Relaxed structures: Ga2AlAs3

Biaxial strain was applied to Ga2AlAs3 in the (001) plane. Positive strain is tensile. The atoms and the rest of the lattice relaxed, so that the only stress is the imposed one.

Ga2AlAs3 (I-4m2), relaxed in MS2 (VASP):
{"group": "I-4m2", "cell": {"a": 4.002, "c": 17.016}, "sites": [["Al", "2a", 0, 0, 0], ["As", "2d", 0, 0.5, 0.75], ["As", "4f", 0, 0.5, 0.0835], ["Ga", "4e", 0, 0, 0.333]]}

Ga2AlAs3 (I-4m2), -2.4% biaxial strain in the (001) plane, relaxed in r2SCAN (VASP):
{"group": "I-4m2", "cell": {"a": 3.916, "c": 17.352}, "sites": [["Al", "2a", 0, 0, 0], ["As", "2d", 0, 0.5, 0.75], ["As", "4f", 0, 0.5, 0.0833], ["Ga", "4e", 0, 0, 0.3331]]}

Ga2AlAs3 (I-4m2), -2.4% biaxial strain in the (001) plane, relaxed in PBEsol (VASP):
{"group": "I-4m2", "cell": {"a": 3.915, "c": 17.358}, "sites": [["Al", "2a", 0, 0, 0], ["As", "2d", 0, 0.5, 0.75], ["As", "4f", 0, 0.5, 0.0837], ["Ga", "4e", 0, 0, 0.333]]}

Ga2AlAs3 (I-4m2), -2.4% biaxial strain in the (001) plane, relaxed in MS2 (VASP):
{"group": "I-4m2", "cell": {"a": 3.906, "c": 17.349}, "sites": [["Al", "2a", 0, 0, 0], ["As", "2d", 0, 0.5, 0.75], ["As", "4f", 0, 0.5, 0.0837], ["Ga", "4e", 0, 0, 0.3328]]}

Ga2AlAs3 (I-4m2), -1.2% biaxial strain in the (001) plane, relaxed in r2SCAN (VASP):
{"group": "I-4m2", "cell": {"a": 3.964, "c": 17.172}, "sites": [["Al", "2a", 0, 0, 0], ["As", "2d", 0, 0.5, 0.75], ["As", "4f", 0, 0.5, 0.0833], ["Ga", "4e", 0, 0, 0.3331]]}

Ga2AlAs3 (I-4m2), -1.2% biaxial strain in the (001) plane, relaxed in PBEsol (VASP):
{"group": "I-4m2", "cell": {"a": 3.963, "c": 17.172}, "sites": [["Al", "2a", 0, 0, 0], ["As", "2d", 0, 0.5, 0.75], ["As", "4f", 0, 0.5, 0.0836], ["Ga", "4e", 0, 0, 0.3331]]}

Ga2AlAs3 (I-4m2), -1.2% biaxial strain in the (001) plane, relaxed in MS2 (VASP):
{"group": "I-4m2", "cell": {"a": 3.954, "c": 17.198}, "sites": [["Al", "2a", 0, 0, 0], ["As", "2d", 0, 0.5, 0.75], ["As", "4f", 0, 0.5, 0.0836], ["Ga", "4e", 0, 0, 0.333]]}

Ga2AlAs3 (I-4m2), +1.2% biaxial strain in the (001) plane, relaxed in r2SCAN (VASP):
{"group": "I-4m2", "cell": {"a": 4.061, "c": 16.805}, "sites": [["Al", "2a", 0, 0, 0], ["As", "2d", 0, 0.5, 0.75], ["As", "4f", 0, 0.5, 0.083], ["Ga", "4e", 0, 0, 0.3333]]}

Ga2AlAs3 (I-4m2), +1.2% biaxial strain in the (001) plane, relaxed in PBEsol (VASP):
{"group": "I-4m2", "cell": {"a": 4.06, "c": 16.787}, "sites": [["Al", "2a", 0, 0, 0], ["As", "2d", 0, 0.5, 0.75], ["As", "4f", 0, 0.5, 0.0833], ["Ga", "4e", 0, 0, 0.3332]]}

Ga2AlAs3 (I-4m2), +1.2% biaxial strain in the (001) plane, relaxed in MS2 (VASP):
{"group": "I-4m2", "cell": {"a": 4.051, "c": 16.78}, "sites": [["Al", "2a", 0, 0, 0], ["As", "2d", 0, 0.5, 0.75], ["As", "4f", 0, 0.5, 0.0839], ["Ga", "4e", 0, 0, 0.3317]]}

Ga2AlAs3 (I-4m2), +2.4% biaxial strain in the (001) plane, relaxed in r2SCAN (VASP):
{"group": "I-4m2", "cell": {"a": 4.109, "c": 16.621}, "sites": [["Al", "2a", 0, 0, 0], ["As", "2d", 0, 0.5, 0.75], ["As", "4f", 0, 0.5, 0.0828], ["Ga", "4e", 0, 0, 0.3334]]}

Ga2AlAs3 (I-4m2), +2.4% biaxial strain in the (001) plane, relaxed in PBEsol (VASP):
{"group": "I-4m2", "cell": {"a": 4.108, "c": 16.586}, "sites": [["Al", "2a", 0, 0, 0], ["As", "2d", 0, 0.5, 0.75], ["As", "4f", 0, 0.5, 0.0832], ["Ga", "4e", 0, 0, 0.3332]]}

Ga2AlAs3 (I-4m2), +2.4% biaxial strain in the (001) plane, relaxed in LDA (Quantum ESPRESSO):
{"group": "I-4m2", "cell": {"a": 4.071, "c": 16.437}, "sites": [["Al", "2a", 0, 0, 0], ["As", "2d", 0, 0.5, 0.75], ["As", "4f", 0, 0.5, 0.0833], ["Ga", "4e", 0, 0, 0.3332]]}

Ga2AlAs3 (I-4m2), +2.4% biaxial strain in the (001) plane, relaxed in MS2 (VASP):
{"group": "I-4m2", "cell": {"a": 4.099, "c": 16.61}, "sites": [["Al", "2a", 0, 0, 0], ["As", "2d", 0, 0.5, 0.75], ["As", "4f", 0, 0.5, 0.0838], ["Ga", "4e", 0, 0, 0.3317]]}

Ga2AlAs3 (I-4m2), +2.4% biaxial strain in the (001) plane, other dimensions held, relaxed in r2SCAN (VASP):
{"group": "I-4m2", "cell": {"a": 4.109, "c": 16.992}, "sites": [["Al", "2a", 0, 0, 0], ["As", "2d", 0, 0.5, 0.75], ["As", "4f", 0, 0.5, 0.0829], ["Ga", "4e", 0, 0, 0.3333]]}

Ga2AlAs3 (I-4m2), +2.4% biaxial strain in the (001) plane, other dimensions held, relaxed in PBEsol (VASP):
{"group": "I-4m2", "cell": {"a": 4.108, "c": 16.981}, "sites": [["Al", "2a", 0, 0, 0], ["As", "2d", 0, 0.5, 0.75], ["As", "4f", 0, 0.5, 0.0833], ["Ga", "4e", 0, 0, 0.3332]]}

Ga2AlAs3 (I-4m2), +2.4% biaxial strain in the (001) plane, other dimensions held, relaxed in MS2 (VASP):
{"group": "I-4m2", "cell": {"a": 4.099, "c": 17.015}, "sites": [["Al", "2a", 0, 0, 0], ["As", "2d", 0, 0.5, 0.75], ["As", "4f", 0, 0.5, 0.0834], ["Ga", "4e", 0, 0, 0.3329]]}
